Crystal record: Ba4Au4BiSb3 (P-43m)

This crystal was modelled from SrAuBi (F-43m) by replacing 75% of the Bi by Sb in an ordered pattern, then replacing Sr by Ba.

How was it computed?
The geometry is from r2SCAN (our DFT code, 500 eV cutoff) under symmetry constraints. Values from PBEsol (our DFT code), the machine-learned potential SevenNet-0 and SG4 (VASP) follow a separate relaxation.

Computing times, on virtual CPUs of a shared Intel Xeon server
Method | k-points | One run
r2SCAN (our DFT code) | 5×5×5 | 3.1 min on 2 CPUs
PBEsol (our DFT code) | 5×5×5 | 2.3 min on 1 CPU
SG4 (VASP) | 5×5×5 | not given
r2SCAN+SOC (our DFT code) | 5×5×5 | 2.1 min on 8 CPUs
HSE06 (our DFT code) | 5×5×5 | 2.6 min on 12 CPUs
SevenNet-0 | n/a | under 1 s on 1 CPU
One run is the wall time to compute the 12-atom cell from scratch, at fixed geometry with those k-points, plus any analysis of its bands, orbitals and charges, which differs between methods.

A machine-learned potential finds that this structure, once disturbed, distorts and gains at least 78 meV per atom. SG4 is a GGA for solids, built on the semiclassical atom's expansion to fourth order.

Where are the atoms?
data_Ba4Au4BiSb3
_symmetry_space_group_name_H-M 'P-43m'
_symmetry_Int_Tables_number 215
_cell_length_a 7.32
_cell_length_b 7.32
_cell_length_c 7.32
_cell_angle_alpha 90
_cell_angle_beta 90
_cell_angle_gamma 90
loop_
_atom_site_label
_atom_site_fract_x
_atom_site_fract_y
_atom_site_fract_z
Ba1 0 0 0.5
Ba2 0.5 0.5 0.5
Au1 0.2522 0.2522 0.2522
Sb1 0 0.5 0.5
Bi1 0 0 0

What is known of its stability?
At 0 K, r2SCAN finds it unstable, with imaginary vibration at the zone centre (down to 36i cm⁻¹).

What does the calculation predict?
Formation energy (eV/atom): r2SCAN gives −0.799, PBEsol gives −0.697, SevenNet-0 gives −0.753, SG4 gives −0.654
Volume per atom (Å³): r2SCAN gives 32.68, PBEsol gives 31.17, SevenNet-0 gives 33.79, SG4 gives 30.91
Highest TO phonon at Γ (cm⁻¹): r2SCAN gives 122, PBEsol gives 126, SevenNet-0 gives 103

It has no band gap in r2SCAN. It has none in HSE06 either.